Crystal record: CsCd2 (Imma)

CsCd2 was built from CsHg2 (Imma) by replacing Hg by Cd.

How was it computed?
r2SCAN: meta-GGA DFT (our DFT code), gave the structure
HSEsol+SOC: hybrid DFT (our DFT code), at the r2SCAN geometry
PBEsol: plane-wave DFT (our DFT code), relaxed for itself
PET-OMat-S: machine-learned potential, relaxed for itself

Computing times, on virtual CPUs of a shared Intel Xeon server
Method | k-points | One run
r2SCAN (our DFT code) | 8×8×8 | 3.4 min on 1 CPU
PBEsol (our DFT code) | 8×8×8 | 2.5 min on 1 CPU
r2SCAN+SOC (our DFT code) | 8×8×8 | 2.1 min on 4 CPUs
TASK (VASP) | 8×8×8 | not given
HSEsol+SOC (our DFT code) | 7×7×7 | 6.9 min on 16 CPUs
PET-OMat-S | n/a | under 1 s on 1 CPU
One run is the wall time to compute the 6-atom cell from scratch, at fixed geometry with those k-points, plus any analysis of its bands, orbitals and charges, which differs between methods.

HSEsol+SOC tends to make a metal's bands too wide and its moments too large, so a GGA is often nearer to measurement. HSEsol is HSE06's screened hybrid on PBEsol in place of PBE. The density of states is a broadened average over interpolated bands, and can be 20% or more from the value at the Fermi level itself.

What does the calculation predict?
Property | r2SCAN | HSEsol+SOC | PBEsol | PET-OMat-S
Formation energy (eV/atom) | −0.028 | n/a | 0.011 | −0.069
Volume per atom (Å³) | 37.15 | n/a | 34.70 | 40.13
Bulk modulus (GPa) | n/a | n/a | 15 | 11
Density of states at E_F (states/eV per atom) | 0.69 | 0.60 | 0.73 | n/a
Shear modulus (GPa) | n/a | n/a | 7 | 3
Debye temperature from elasticity (K) | n/a | n/a | 114 | 71
Highest phonon at Γ (cm⁻¹) | 86 | n/a | 90 | 77

It has no band gap in r2SCAN. It has none in HSEsol+SOC either. In Quantum ESPRESSO, PBEsol gives a volume per atom of 33.92 Å³ (while in our DFT code it gives 34.70 Å³).

What is known of its stability?
At 0 K, r2SCAN finds a vibration that is very soft or unstable, though PBEsol finds no imaginary vibration at the zone centre.

Where are the atoms?
Orthorhombic, Imma (No. 74), with a = 5.511 Å, b = 9.183 Å, c = 8.809 Å
Cs 4e (0, 3/4, 0.073)
Cd 8h (0, 0.084, 0.332)